Relaxed structures: Ge3SeTe2

In Ge3SeTe2, every Ge atom was replaced by Cd, Sn or Pb. Each began in the structure of Ge3SeTe2, and the atoms and the lattice relaxed within its symmetry.

Ge3SeTe2 (Pmmn), unstable to distortion according to a learned potential, relaxed in PBEsol (VASP):
{"group": "Pmmn", "origin": 2, "cell": {"a": 4.103, "b": 12.284, "c": 5.854}, "sites": [["Ge", "2a", 0.25, 0.25, 0.2101], ["Ge", "4e", 0.25, 0.592, 0.2433], ["Se", "2a", 0.25, 0.25, 0.7648], ["Te", "4e", 0.25, 0.5789, 0.7476]]}

Cd3SeTe2 (Immm), unstable to distortion according to a learned potential, relaxed in PBEsol (VASP):
{"group": "Immm", "cell": {"a": 4.124, "b": 5.901, "c": 12.598}, "sites": [["Cd", "2d", 0, 0.5, 0], ["Cd", "4j", 0, 0.5, 0.3476], ["Se", "2a", 0, 0, 0], ["Te", "4i", 0, 0, 0.3315]]}

Sn3SeTe2 (Pmmn), relaxed in PBEsol (VASP):
{"group": "Pmmn", "origin": 2, "cell": {"a": 4.369, "b": 13.083, "c": 6.203}, "sites": [["Se", "2a", 0.25, 0.25, 0.7601], ["Sn", "2a", 0.25, 0.25, 0.2329], ["Sn", "4e", 0.25, 0.5939, 0.2484], ["Te", "4e", 0.25, 0.5784, 0.7495]]}

Pb3SeTe2 (Pmmn), relaxed in PBEsol (VASP):
{"group": "Pmmn", "origin": 2, "cell": {"a": 4.47, "b": 13.422, "c": 6.35}, "sites": [["Pb", "2a", 0.25, 0.25, 0.2375], ["Pb", "4e", 0.25, 0.594, 0.2501], ["Se", "2a", 0.25, 0.25, 0.7548], ["Te", "4e", 0.25, 0.5791, 0.7497]]}

Pb3SeTe2 (Pmmn), relaxed in r2SCAN (VASP):
{"group": "Pmmn", "origin": 2, "cell": {"a": 4.535, "b": 13.604, "c": 6.467}, "sites": [["Pb", "2a", 0.25, 0.25, 0.2229], ["Pb", "4e", 0.25, 0.5931, 0.2497], ["Se", "2a", 0.25, 0.25, 0.764], ["Te", "4e", 0.25, 0.5794, 0.7492]]}

Sn3SeTe2 (Pmmn), held on the lattice of Ge3SeTe2, relaxed in PBEsol (VASP):
{"group": "Pmmn", "origin": 2, "cell": {"a": 4.1, "b": 12.278, "c": 5.859}, "sites": [["Se", "2a", 0.25, 0.25, 0.7484], ["Sn", "2a", 0.25, 0.25, 0.2483], ["Sn", "4e", 0.25, 0.5957, 0.251], ["Te", "4e", 0.25, 0.5769, 0.7508]]}
